Relaxed structures: CaRuO4

In CaRuO4, every Ca atom was replaced by Mg or Ba. Each began in the structure of CaRuO4, and the atoms and the lattice relaxed within its symmetry.

CaRuO4 (I41/a), spin-polarized, not the ground state, relaxed in PBEsol (Quantum ESPRESSO):
{"group": "I4_1/a", "origin": 2, "cell": {"a": 5.172, "c": 11.38}, "sites": [["Ca", "4b", 0, 0.25, 0.625], ["O", "16f", 0.1546, 0.4961, 0.2089], ["Ru", "4a", 0, 0.25, 0.125]]}

MgRuO4 (I41/a), spin-polarized, unstable to distortion according to a learned potential, relaxed in PBEsol (Quantum ESPRESSO) (doubtful):
{"group": "I4_1/a", "origin": 2, "cell": {"a": 4.87, "c": 10.637}, "sites": [["Mg", "4a", 0, 0.25, 0.125], ["O", "16f", 0.1903, 0.0037, 0.2891], ["Ru", "4b", 0, 0.25, 0.625]]}

BaRuO4 (I41/a), spin-polarized, not the ground state, relaxed in PBEsol (Quantum ESPRESSO):
{"group": "I4_1/a", "origin": 2, "cell": {"a": 5.545, "c": 12.824}, "sites": [["Ba", "4a", 0, 0.25, 0.125], ["O", "16f", 0.1184, 0.4888, 0.7016], ["Ru", "4b", 0, 0.25, 0.625]]}

BaRuO4 (I41/a), held on the lattice of CaRuO4, spin-polarized, relaxed in r2SCAN (VASP):
{"group": "I4_1/a", "origin": 2, "cell": {"a": 5.202, "c": 11.481}, "sites": [["Ba", "4a", 0, 0.25, 0.125], ["O", "16f", 0.1584, 0.4744, 0.7131], ["Ru", "4b", 0, 0.25, 0.625]]}

BaRuO4 (I41/a), held on the lattice of CaRuO4, spin-polarized, relaxed in PBEsol (Quantum ESPRESSO):
{"group": "I4_1/a", "origin": 2, "cell": {"a": 5.172, "c": 11.38}, "sites": [["Ba", "4a", 0, 0.25, 0.125], ["O", "16f", 0.163, 0.4722, 0.7144], ["Ru", "4b", 0, 0.25, 0.625]]}
